Relaxed structures: BaScIrO6

In BaScIrO6, every Ir atom was replaced by Co or Rh. Each began in the structure of BaScIrO6, and the atoms and the lattice relaxed within its symmetry.

BaScIrO6 (P312), spin-polarized, relaxed in r2SCAN (VASP) (doubtful):
{"group": "P312", "cell": {"a": 5.358, "c": 5.675}, "sites": [["Ba", "1a", 0, 0, 0], ["Ir", "1f", "2/3", "1/3", 0.5], ["O", "6l", 0.3932, 0.026, 0.6933], ["Sc", "1d", "1/3", "2/3", 0.5]]}

BaScIrO6 (P312), spin-polarized, relaxed in PBEsol (GPAW):
{"group": "P312", "cell": {"a": 5.321, "c": 5.649}, "sites": [["Ba", "1a", 0, 0, 0], ["Ir", "1f", "2/3", "1/3", 0.5], ["O", "6l", 0.3919, 0.0265, 0.6925], ["Sc", "1d", "1/3", "2/3", 0.5]]}

BaScIrO6 (P312), spin-polarized, relaxed in BEEF-vdW (VASP):
{"group": "P312", "cell": {"a": 5.424, "c": 5.731}, "sites": [["Ba", "1a", 0, 0, 0], ["Ir", "1f", "2/3", "1/3", 0.5], ["O", "6l", 0.3932, 0.0253, 0.6929], ["Sc", "1d", "1/3", "2/3", 0.5]]}

BaScCoO6 (P312), spin-polarized, unstable to distortion according to a learned potential, relaxed in PBEsol (GPAW):
{"group": "P312", "cell": {"a": 5.244, "c": 5.525}, "sites": [["Ba", "1a", 0, 0, 0], ["Co", "1f", "2/3", "1/3", 0.5], ["O", "6l", 0.4047, 0.0348, 0.6933], ["Sc", "1d", "1/3", "2/3", 0.5]]}

BaScCoO6 (P312), spin-polarized, unstable to distortion according to a learned potential, relaxed in BEEF-vdW (VASP):
{"group": "P312", "cell": {"a": 5.337, "c": 5.651}, "sites": [["Ba", "1a", 0, 0, 0], ["Co", "1f", "2/3", "1/3", 0.5], ["O", "6l", 0.404, 0.0349, 0.6914], ["Sc", "1d", "1/3", "2/3", 0.5]]}

BaScRhO6 (P312), spin-polarized, relaxed in PBEsol (GPAW):
{"group": "P312", "cell": {"a": 5.309, "c": 5.641}, "sites": [["Ba", "1a", 0, 0, 0], ["O", "6l", 0.392, 0.0246, 0.6944], ["Rh", "1f", "2/3", "1/3", 0.5], ["Sc", "1d", "1/3", "2/3", 0.5]]}

BaScRhO6 (P312), spin-polarized, relaxed in BEEF-vdW (VASP):
{"group": "P312", "cell": {"a": 5.409, "c": 5.727}, "sites": [["Ba", "1a", 0, 0, 0], ["O", "6l", 0.3941, 0.0245, 0.6941], ["Rh", "1f", "2/3", "1/3", 0.5], ["Sc", "1d", "1/3", "2/3", 0.5]]}

BaScCoO6 (P312), held on the lattice of BaScIrO6, spin-polarized, relaxed in r2SCAN (VASP):
{"group": "P312", "cell": {"a": 5.358, "c": 5.675}, "sites": [["Ba", "1a", 0, 0, 0], ["Co", "1f", "2/3", "1/3", 0.5], ["O", "6l", 0.4051, 0.0384, 0.6864], ["Sc", "1d", "1/3", "2/3", 0.5]]}

BaScCoO6 (P312), held on the lattice of BaScIrO6, spin-polarized, relaxed in PBEsol (GPAW):
{"group": "P312", "cell": {"a": 5.321, "c": 5.649}, "sites": [["Ba", "1a", 0, 0, 0], ["Co", "1f", "2/3", "1/3", 0.5], ["O", "6l", 0.4055, 0.0355, 0.6879], ["Sc", "1d", "1/3", "2/3", 0.5]]}

BaScCoO6 (P312), held on the lattice of BaScIrO6, spin-polarized, relaxed in BEEF-vdW (VASP):
{"group": "P312", "cell": {"a": 5.423, "c": 5.732}, "sites": [["Ba", "1a", 0, 0, 0], ["Co", "1f", "2/3", "1/3", 0.5], ["O", "6l", 0.4049, 0.0354, 0.6875], ["Sc", "1d", "1/3", "2/3", 0.5]]}
